Relaxed structures: TiPdGe

A uniaxial stress strained TiPdGe along [1-100]. Positive strain is tensile. The atoms and the rest of the lattice relaxed, so that the only stress is the imposed one.

TiPdGe (P-62m), -1% uniaxial strain along [1-100], relaxed in r2SCAN:
{"group": "Amm2", "cell": {"a": 3.736, "b": 11.306, "c": 6.605}, "sites": [["Ge", "2a", 0, 0, 0.0003], ["Ge", "4e", 0.5, 0.1668, 0.5002], ["Pd", "2b", 0.5, 0, 0.2589], ["Pd", "4e", 0.5, 0.129, 0.8694], ["Ti", "2a", 0, 0, 0.5876], ["Ti", "4d", 0, 0.2063, 0.207]]}

TiPdGe (P-62m), -1% uniaxial strain along [1-100], relaxed in HSE06:
{"group": "Amm2", "cell": {"a": 3.697, "b": 11.319, "c": 6.612}, "sites": [["Ge", "2a", 0, 0, 0.0002], ["Ge", "4e", 0.5, 0.1668, 0.5004], ["Pd", "2b", 0.5, 0, 0.2603], ["Pd", "4e", 0.5, 0.1298, 0.8688], ["Ti", "2a", 0, 0, 0.5886], ["Ti", "4d", 0, 0.2057, 0.2063]]}

TiPdGe (P-62m), +1% uniaxial strain along [1-100], relaxed in r2SCAN:
{"group": "Amm2", "cell": {"a": 3.695, "b": 11.535, "c": 6.584}, "sites": [["Ge", "2a", 0, 0, 0.0006], ["Ge", "4e", 0.5, 0.1664, 0.5002], ["Pd", "2b", 0.5, 0, 0.7398], ["Pd", "4e", 0.5, 0.1307, 0.1289], ["Ti", "2a", 0, 0, 0.4113], ["Ti", "4d", 0, 0.2055, 0.795]]}

TiPdGe (P-62m), +1% uniaxial strain along [1-100], relaxed in PBEsol:
{"group": "Amm2", "cell": {"a": 3.665, "b": 11.463, "c": 6.545}, "sites": [["Ge", "2a", 0, 0, 0.0005], ["Ge", "4e", 0.5, 0.1664, 0.5002], ["Pd", "2b", 0.5, 0, 0.7407], ["Pd", "4e", 0.5, 0.1302, 0.1285], ["Ti", "2a", 0, 0, 0.412], ["Ti", "4d", 0, 0.2059, 0.7947]]}

TiPdGe (P-62m), +1% uniaxial strain along [1-100], relaxed in HSE06:
{"group": "Amm2", "cell": {"a": 3.658, "b": 11.548, "c": 6.591}, "sites": [["Ge", "2a", 0, 0, 0.0006], ["Ge", "4e", 0.5, 0.1664, 0.5003], ["Pd", "2b", 0.5, 0, 0.7385], ["Pd", "4e", 0.5, 0.1314, 0.1297], ["Ti", "2a", 0, 0, 0.4106], ["Ti", "4d", 0, 0.2052, 0.7952]]}

TiPdGe (P-62m), +2% uniaxial strain along [1-100], relaxed in r2SCAN:
{"group": "Amm2", "cell": {"a": 3.674, "b": 11.649, "c": 6.576}, "sites": [["Ge", "2a", 0, 0, 0.0015], ["Ge", "4e", 0.5, 0.166, 0.5002], ["Pd", "2b", 0.5, 0, 0.7395], ["Pd", "4e", 0.5, 0.1319, 0.1279], ["Ti", "2a", 0, 0, 0.4109], ["Ti", "4d", 0, 0.205, 0.7958]]}

TiPdGe (P-62m), +2% uniaxial strain along [1-100], relaxed in PBEsol:
{"group": "Amm2", "cell": {"a": 3.641, "b": 11.577, "c": 6.541}, "sites": [["Ge", "2a", 0, 0, 0.0014], ["Ge", "4e", 0.5, 0.1661, 0.5002], ["Pd", "2b", 0.5, 0, 0.7401], ["Pd", "4e", 0.5, 0.1313, 0.1278], ["Ti", "2a", 0, 0, 0.4114], ["Ti", "4d", 0, 0.2053, 0.7956]]}

TiPdGe (P-62m), +2% uniaxial strain along [1-100], relaxed in HSE06:
{"group": "Amm2", "cell": {"a": 3.638, "b": 11.662, "c": 6.582}, "sites": [["Ge", "2a", 0, 0, 0.0014], ["Ge", "4e", 0.5, 0.166, 0.5004], ["Pd", "2b", 0.5, 0, 0.7382], ["Pd", "4e", 0.5, 0.1324, 0.1288], ["Ti", "2a", 0, 0, 0.4101], ["Ti", "4d", 0, 0.2048, 0.7959]]}

TiPdGe (P-62m), +2% uniaxial strain along [1-100], other dimensions held, relaxed in r2SCAN:
{"group": "Amm2", "cell": {"a": 3.716, "b": 11.649, "c": 6.594}, "sites": [["Ge", "2a", 0, 0, 0.0012], ["Ge", "4e", 0.5, 0.1661, 0.5003], ["Pd", "2b", 0.5, 0, 0.7399], ["Pd", "4e", 0.5, 0.1314, 0.128], ["Ti", "2a", 0, 0, 0.4115], ["Ti", "4d", 0, 0.2054, 0.7954]]}

TiPdGe (P-62m), +2% uniaxial strain along [1-100], other dimensions held, relaxed in PBEsol:
{"group": "Amm2", "cell": {"a": 3.687, "b": 11.577, "c": 6.553}, "sites": [["Ge", "2a", 0, 0, 0.0008], ["Ge", "4e", 0.5, 0.1663, 0.5003], ["Pd", "2b", 0.5, 0, 0.7407], ["Pd", "4e", 0.5, 0.1307, 0.1276], ["Ti", "2a", 0, 0, 0.4123], ["Ti", "4d", 0, 0.2059, 0.7951]]}

TiPdGe (P-62m), +2% uniaxial strain along [1-100], other dimensions held, relaxed in HSE06:
{"group": "Amm2", "cell": {"a": 3.677, "b": 11.662, "c": 6.601}, "sites": [["Ge", "2a", 0, 0, 0.0012], ["Ge", "4e", 0.5, 0.1662, 0.5004], ["Pd", "2b", 0.5, 0, 0.7385], ["Pd", "4e", 0.5, 0.132, 0.1289], ["Ti", "2a", 0, 0, 0.4107], ["Ti", "4d", 0, 0.2051, 0.7955]]}
